Relaxed structures: IrSn

In IrSn, one Sn atom in 18 was replaced by Ti, Ni or Mo. All runs used one cell of 36 atoms, in which the atoms and the lattice relaxed.

Ti substituting for Sn in IrSn (P-3m1), 1 in 18, relaxed in r2SCAN:
{"group": "R3m", "cell": {"a": 11.948, "c": 16.881}, "sites": [["Ir", "9b", 0.1084, 0.2167, 0.0521], ["Ir", "9b", 0.1089, 0.2177, 0.8917], ["Ir", "9b", 0.1102, 0.2204, 0.2212], ["Ir", "9b", 0.1104, 0.5552, 0.2226], ["Ir", "9b", 0.1111, 0.5555, 0.0568], ["Ir", "9b", 0.1111, 0.5556, 0.3889], ["Sn", "3a", 0, 0, 0.3071], ["Sn", "3a", 0, 0, 0.6385], ["Sn", "9b", 0.2198, 0.1099, 0.8063], ["Sn", "9b", 0.2214, 0.4429, 0.1397], ["Sn", "9b", 0.2219, 0.1109, 0.1373], ["Sn", "18c", 0.0004, 0.3352, 0.9722], ["Ti", "3a", 0, 0, 0.9714]]}

Ti substituting for Sn in IrSn (P-3m1), 1 in 18, relaxed in PBEsol:
{"group": "R3m", "cell": {"a": 11.922, "c": 16.759}, "sites": [["Ir", "9b", 0.1078, 0.2157, 0.0526], ["Ir", "9b", 0.1079, 0.2159, 0.8916], ["Ir", "9b", 0.1104, 0.5552, 0.2225], ["Ir", "9b", 0.1104, 0.2209, 0.2213], ["Ir", "9b", 0.1111, 0.2221, 0.3898], ["Ir", "9b", 0.1111, 0.2222, 0.722], ["Sn", "3a", 0, 0, 0.3065], ["Sn", "3a", 0, 0, 0.6383], ["Sn", "9b", 0.2204, 0.1102, 0.8057], ["Sn", "9b", 0.2215, 0.4429, 0.1394], ["Sn", "9b", 0.2217, 0.4435, 0.805], ["Sn", "18c", 0.0006, 0.3327, 0.3055], ["Ti", "3a", 0, 0, 0.9729]]}

Ti substituting for Sn in IrSn (P-3m1), 1 in 18, relaxed in r2SCAN+rVV10:
{"group": "R3m", "cell": {"a": 11.9, "c": 16.84}, "sites": [["Ir", "9b", 0.1084, 0.2167, 0.0523], ["Ir", "9b", 0.1089, 0.2178, 0.8916], ["Ir", "9b", 0.1102, 0.2204, 0.2212], ["Ir", "9b", 0.1104, 0.5552, 0.2225], ["Ir", "9b", 0.1111, 0.5555, 0.0568], ["Ir", "9b", 0.1111, 0.2221, 0.7222], ["Sn", "3a", 0, 0, 0.3071], ["Sn", "3a", 0, 0, 0.6384], ["Sn", "9b", 0.22, 0.11, 0.8062], ["Sn", "9b", 0.2214, 0.4428, 0.1396], ["Sn", "9b", 0.2221, 0.111, 0.1374], ["Sn", "18c", 0.0004, 0.3351, 0.9722], ["Ti", "3a", 0, 0, 0.9713]]}

Ti substituting for Sn in IrSn (P-3m1), 1 in 18, relaxed in HSE06 (doubtful: this method may have relaxed the cell to another structure than the given one):
{"group": "R3m", "cell": {"a": 11.824, "c": 16.991}, "sites": [["Ir", "9b", 0.0962, 0.1924, 0.8925], ["Ir", "9b", 0.1054, 0.5527, 0.2225], ["Ir", "9b", 0.1077, 0.5538, 0.8868], ["Ir", "9b", 0.1095, 0.2191, 0.3869], ["Ir", "9b", 0.1101, 0.555, 0.3857], ["Ir", "9b", 0.1103, 0.2206, 0.0568], ["Sn", "3a", 0, 0, 0.2999], ["Sn", "3a", 0, 0, 0.6353], ["Sn", "9b", 0.216, 0.108, 0.4742], ["Sn", "9b", 0.2166, 0.4332, 0.81], ["Sn", "9b", 0.2216, 0.4433, 0.4657], ["Sn", "18c", 0.0022, 0.34, 0.637], ["Ti", "3a", 0, 0, 0.999]]}

Ni substituting for Sn in IrSn (P-3m1), 1 in 18, relaxed in r2SCAN:
{"group": "R3m", "cell": {"a": 11.887, "c": 16.907}, "sites": [["Ir", "9b", 0.1037, 0.2074, 0.0513], ["Ir", "9b", 0.1079, 0.2157, 0.8935], ["Ir", "9b", 0.108, 0.554, 0.0562], ["Ir", "9b", 0.1091, 0.2182, 0.5536], ["Ir", "9b", 0.1095, 0.219, 0.7222], ["Ir", "9b", 0.1101, 0.2202, 0.224], ["Ni", "3a", 0, 0, 0.9647], ["Sn", "3a", 0, 0, 0.3093], ["Sn", "3a", 0, 0, 0.6381], ["Sn", "9b", 0.2172, 0.4343, 0.1344], ["Sn", "9b", 0.2204, 0.4408, 0.8077], ["Sn", "9b", 0.2205, 0.1103, 0.8082], ["Sn", "18c", 0.0006, 0.3358, 0.3057]]}

Ni substituting for Sn in IrSn (P-3m1), 1 in 18, relaxed in PBEsol:
{"group": "R3m", "cell": {"a": 11.859, "c": 16.785}, "sites": [["Ir", "9b", 0.102, 0.2041, 0.0516], ["Ir", "9b", 0.1075, 0.215, 0.8934], ["Ir", "9b", 0.1082, 0.5541, 0.0559], ["Ir", "9b", 0.1087, 0.2174, 0.5535], ["Ir", "9b", 0.1095, 0.2189, 0.7225], ["Ir", "9b", 0.1106, 0.2212, 0.2241], ["Ni", "3a", 0, 0, 0.9629], ["Sn", "3a", 0, 0, 0.3085], ["Sn", "3a", 0, 0, 0.6385], ["Sn", "9b", 0.2169, 0.4338, 0.1338], ["Sn", "9b", 0.2201, 0.4403, 0.8086], ["Sn", "9b", 0.2215, 0.1108, 0.808], ["Sn", "18c", 0.0028, 0.3334, 0.6393]]}

Ni substituting for Sn in IrSn (P-3m1), 1 in 18, relaxed in r2SCAN+rVV10:
{"group": "R3m", "cell": {"a": 11.837, "c": 16.868}, "sites": [["Ir", "9b", 0.1032, 0.2064, 0.0515], ["Ir", "9b", 0.1077, 0.2154, 0.8934], ["Ir", "9b", 0.108, 0.554, 0.0561], ["Ir", "9b", 0.1089, 0.2179, 0.5536], ["Ir", "9b", 0.1095, 0.219, 0.7223], ["Ir", "9b", 0.1102, 0.2204, 0.224], ["Ni", "3a", 0, 0, 0.9643], ["Sn", "3a", 0, 0, 0.3092], ["Sn", "3a", 0, 0, 0.6382], ["Sn", "9b", 0.2171, 0.4342, 0.1342], ["Sn", "9b", 0.2203, 0.4405, 0.8079], ["Sn", "9b", 0.2209, 0.1104, 0.8081], ["Sn", "18c", 0.0003, 0.3358, 0.3058]]}

Ni substituting for Sn in IrSn (P-3m1), 1 in 18, relaxed in HSE06:
{"group": "R3m", "cell": {"a": 11.797, "c": 16.975}, "sites": [["Ir", "9b", 0.1041, 0.2082, 0.0512], ["Ir", "9b", 0.1067, 0.5533, 0.0566], ["Ir", "9b", 0.1086, 0.2171, 0.5535], ["Ir", "9b", 0.1091, 0.2181, 0.8931], ["Ir", "9b", 0.1091, 0.2182, 0.7224], ["Ir", "9b", 0.1093, 0.2185, 0.2244], ["Ni", "3a", 0, 0, 0.9619], ["Sn", "3a", 0, 0, 0.3115], ["Sn", "3a", 0, 0, 0.6383], ["Sn", "9b", 0.2163, 0.4327, 0.134], ["Sn", "9b", 0.2202, 0.1101, 0.8093], ["Sn", "9b", 0.2206, 0.4413, 0.807], ["Sn", "18c", 0.0012, 0.3364, 0.3056]]}

Mo substituting for Sn in IrSn (P-3m1), 1 in 18, relaxed in r2SCAN:
{"group": "R3m", "cell": {"a": 11.953, "c": 16.851}, "sites": [["Ir", "9b", 0.09, 0.18, 0.8939], ["Ir", "9b", 0.106, 0.553, 0.8857], ["Ir", "9b", 0.1083, 0.5542, 0.2232], ["Ir", "9b", 0.1091, 0.2183, 0.0569], ["Ir", "9b", 0.1092, 0.5546, 0.3865], ["Ir", "9b", 0.1095, 0.2191, 0.3854], ["Mo", "3a", 0, 0, 0.0026], ["Sn", "3a", 0, 0, 0.298], ["Sn", "3a", 0, 0, 0.6377], ["Sn", "9b", 0.2139, 0.107, 0.473], ["Sn", "9b", 0.2151, 0.4301, 0.8124], ["Sn", "9b", 0.22, 0.44, 0.4648], ["Sn", "18c", 0.0033, 0.3406, 0.6361]]}

Mo substituting for Sn in IrSn (P-3m1), 1 in 18, relaxed in PBEsol:
{"group": "R3m", "cell": {"a": 11.923, "c": 16.731}, "sites": [["Ir", "9b", 0.0883, 0.1766, 0.8941], ["Ir", "9b", 0.1053, 0.5527, 0.8858], ["Ir", "9b", 0.1085, 0.5542, 0.223], ["Ir", "9b", 0.1093, 0.5547, 0.3865], ["Ir", "9b", 0.1094, 0.2188, 0.0575], ["Ir", "9b", 0.1094, 0.2188, 0.3849], ["Mo", "3a", 0, 0, 0.0043], ["Sn", "3a", 0, 0, 0.2974], ["Sn", "3a", 0, 0, 0.6379], ["Sn", "9b", 0.2137, 0.1068, 0.4726], ["Sn", "9b", 0.2145, 0.4291, 0.813], ["Sn", "9b", 0.2196, 0.4392, 0.4644], ["Sn", "18c", 0.004, 0.3293, 0.9692]]}

Mo substituting for Sn in IrSn (P-3m1), 1 in 18, relaxed in r2SCAN+rVV10:
{"group": "R3m", "cell": {"a": 11.904, "c": 16.809}, "sites": [["Ir", "9b", 0.0895, 0.179, 0.8939], ["Ir", "9b", 0.1056, 0.5528, 0.8857], ["Ir", "9b", 0.1082, 0.5541, 0.2231], ["Ir", "9b", 0.1093, 0.5547, 0.3864], ["Ir", "9b", 0.1094, 0.2189, 0.3852], ["Ir", "9b", 0.1095, 0.2189, 0.0572], ["Mo", "3a", 0, 0, 0.0034], ["Sn", "3a", 0, 0, 0.2976], ["Sn", "3a", 0, 0, 0.6376], ["Sn", "9b", 0.2136, 0.1068, 0.4729], ["Sn", "9b", 0.2147, 0.4295, 0.8127], ["Sn", "9b", 0.2199, 0.4398, 0.4646], ["Sn", "18c", 0.0035, 0.341, 0.636]]}

Mo substituting for Sn in IrSn (P-3m1), 1 in 18, relaxed in HSE12:
{"group": "R3m", "cell": {"a": 11.835, "c": 16.897}, "sites": [["Ir", "9b", 0.0886, 0.1771, 0.8943], ["Ir", "9b", 0.1051, 0.5526, 0.8855], ["Ir", "9b", 0.1069, 0.5534, 0.223], ["Ir", "9b", 0.1091, 0.2182, 0.3853], ["Ir", "9b", 0.1094, 0.2189, 0.0567], ["Ir", "9b", 0.1095, 0.5548, 0.3862], ["Mo", "3a", 0, 0, 0.0049], ["Sn", "3a", 0, 0, 0.2967], ["Sn", "3a", 0, 0, 0.6368], ["Sn", "9b", 0.2129, 0.1065, 0.4736], ["Sn", "9b", 0.2143, 0.4285, 0.8132], ["Sn", "9b", 0.2201, 0.4401, 0.4642], ["Sn", "18c", 0.0035, 0.3413, 0.6359]]}

Mo substituting for Sn in IrSn (P-3m1), 1 in 18, relaxed in HSE06:
{"group": "R3m", "cell": {"a": 11.87, "c": 16.888}, "sites": [["Ir", "9b", 0.0886, 0.1771, 0.8943], ["Ir", "9b", 0.1053, 0.5526, 0.8855], ["Ir", "9b", 0.1073, 0.5536, 0.223], ["Ir", "9b", 0.1092, 0.2184, 0.3853], ["Ir", "9b", 0.1093, 0.2187, 0.0568], ["Ir", "9b", 0.1095, 0.5547, 0.3863], ["Mo", "3a", 0, 0, 0.0045], ["Sn", "3a", 0, 0, 0.2969], ["Sn", "3a", 0, 0, 0.6371], ["Sn", "9b", 0.2131, 0.1066, 0.4734], ["Sn", "9b", 0.2144, 0.4288, 0.813], ["Sn", "9b", 0.22, 0.44, 0.4643], ["Sn", "18c", 0.0035, 0.3412, 0.6359]]}
